Relaxed structures: Bi

One point defect at a time was put into pure Bi: Bi vacancy; O interstitial; H interstitial. The perfect cell has 32 atoms. Its lattice was held, and the atoms relaxed.

A neutral Bi vacancy in Bi (R-3m), 32-atom cell, relaxed in PBE:
{"group": "R3m", "cell": {"a": 18.33, "c": 12.165}, "sites": [["Bi", "3a", 0, 0, 0.7599], ["Bi", "9b", 0.0016, 0.5008, 0.765], ["Bi", "9b", 0.0833, 0.1667, 0.8951], ["Bi", "9b", 0.086, 0.1719, 0.4391], ["Bi", "9b", 0.137, 0.0685, 0.1081], ["Bi", "9b", 0.1689, 0.0845, 0.5683], ["Bi", "9b", 0.1693, 0.3387, 0.5727], ["Bi", "18c", 0.0002, 0.2532, 0.7641], ["Bi", "18c", 0.091, 0.4231, 0.8962]]}

A neutral O interstitial in Bi (R-3m), 32-atom cell, relaxed in PBE:
33
Lattice="9.1651 5.2915 4.0551 9.1651 -5.2915 -4.0551 0 10.5829 -4.0551" pbc="T T T"
Bi 9.226 2.647 -6.961
Bi 6.905 6.666 -6.961
Bi 11.454 6.613 -6.901
Bi 9.151 5.283 -5.306
Bi 4.548 0.098 -2.963
Bi 11.426 3.817 -2.966
Bi 2.359 3.89 -2.963
Bi 9.019 7.987 -2.966
Bi 6.853 3.957 -2.863
Bi 16.062 3.966 -2.872
Bi 11.466 11.927 -2.872
Bi 9.141 -0.038 -2.827
Bi 13.706 -0.012 -2.814
Bi 4.537 7.935 -2.827
Bi 6.842 11.876 -2.814
Bi 13.781 7.956 -2.661
Bi 6.755 -1.287 -1.271
Bi 2.263 6.494 -1.271
Bi 11.426 -1.348 -1.177
Bi 4.58 2.644 -1.208
Bi 9.131 2.612 -1.227
Bi 13.736 2.66 -1.237
Bi 10.786 6.227 -1.159
Bi 6.828 6.602 -1.227
Bi 16.165 6.605 -1.236
Bi 4.545 10.569 -1.177
Bi 9.172 10.566 -1.237
Bi 13.803 10.697 -1.236
O 12.633 7.293 -0.937
Bi 9.017 5.206 1.426
Bi 11.51 3.978 2.827
Bi 9.2 7.979 2.827
Bi 6.712 3.875 2.96

A neutral H interstitial in Bi (R-3m), 32-atom cell, relaxed in PBE:
{"group": "C2/m", "cell": {"a": 13.333, "b": 18.33, "c": 11.333, "beta": 121.57}, "sites": [["Bi", "4i", 0.1085, 0, 0.4831], ["Bi", "4i", 0.1085, 0.5, 0.4832], ["Bi", "4i", 0.1268, 0, 0.0227], ["Bi", "4i", 0.1595, 0.5, 0.0265], ["Bi", "8j", 0.0132, 0.3768, 0.2635], ["Bi", "8j", 0.0136, 0.1259, 0.2675], ["Bi", "8j", 0.1073, 0.2522, 0.4807], ["Bi", "8j", 0.1409, 0.2501, 0.0165], ["Bi", "8j", 0.2313, 0.1263, 0.2356], ["Bi", "8j", 0.2347, 0.3733, 0.2377], ["H", "2b", 0, 0.5, 0]]}
